Relaxed structures: WMoN2

Biaxial strain was applied to WMoN2 in the (0001) plane. Positive strain is tensile. The atoms and the rest of the lattice relaxed, so that the only stress is the imposed one.

WMoN2 (P3m1), -2% biaxial strain in the (0001) plane, relaxed in PBE:
{"group": "P3m1", "cell": {"a": 5.618, "c": 5.791}, "sites": [["Mo", "1b", "1/3", "2/3", 0.9861], ["Mo", "3d", 0.3195, 0.1597, 0.4924], ["N", "1a", 0, 0, 0.2234], ["N", "1c", "2/3", "1/3", 0.727], ["N", "3d", 0.001, 0.5005, 0.2461], ["N", "3d", 0.1659, 0.3318, 0.7464], ["W", "1b", "1/3", "2/3", 0.4866], ["W", "3d", 0.3466, 0.1733, 0.992]]}

WMoN2 (P3m1), -1% biaxial strain in the (0001) plane, relaxed in PBE:
{"group": "P3m1", "cell": {"a": 5.675, "c": 5.757}, "sites": [["Mo", "1a", 0, 0, 0.9861], ["Mo", "3d", 0.5086, 0.0171, 0.4922], ["N", "1b", "1/3", "2/3", 0.7244], ["N", "1c", "2/3", "1/3", 0.2205], ["N", "3d", 0.166, 0.3319, 0.247], ["N", "3d", 0.3351, 0.1675, 0.7476], ["W", "1a", 0, 0, 0.4866], ["W", "3d", 0.0167, 0.5083, 0.992]]}

WMoN2 (P3m1), +1% biaxial strain in the (0001) plane, relaxed in PBE:
{"group": "P3m1", "cell": {"a": 5.79, "c": 5.687}, "sites": [["Mo", "1a", 0, 0, 0.9863], ["Mo", "3d", 0.5117, 0.0235, 0.4921], ["N", "1b", "1/3", "2/3", 0.7205], ["N", "1c", "2/3", "1/3", 0.216], ["N", "3d", 0.1655, 0.331, 0.248], ["N", "3d", 0.335, 0.1675, 0.7492], ["W", "1a", 0, 0, 0.4871], ["W", "3d", 0.0233, 0.5116, 0.9921]]}

WMoN2 (P3m1), +2% biaxial strain in the (0001) plane, relaxed in PBE:
{"group": "P3m1", "cell": {"a": 5.847, "c": 5.65}, "sites": [["Mo", "1b", "1/3", "2/3", 0.9865], ["Mo", "3d", 0.3068, 0.1534, 0.492], ["N", "1a", 0, 0, 0.2142], ["N", "1c", "2/3", "1/3", 0.7192], ["N", "3d", 0.0029, 0.5015, 0.2483], ["N", "3d", 0.166, 0.332, 0.7498], ["W", "1b", "1/3", "2/3", 0.4875], ["W", "3d", 0.3597, 0.1799, 0.9921]]}

WMoN2 (P3m1), +2% biaxial strain in the (0001) plane, other dimensions held, relaxed in PBE:
{"group": "P3m1", "cell": {"a": 5.847, "c": 5.723}, "sites": [["Mo", "1a", 0, 0, 0.9849], ["Mo", "3d", 0.5129, 0.0259, 0.4926], ["N", "1b", "1/3", "2/3", 0.7206], ["N", "1c", "2/3", "1/3", 0.2153], ["N", "3d", 0.1653, 0.3306, 0.2479], ["N", "3d", 0.3349, 0.1675, 0.7495], ["W", "1a", 0, 0, 0.4856], ["W", "3d", 0.0257, 0.5128, 0.9925]]}
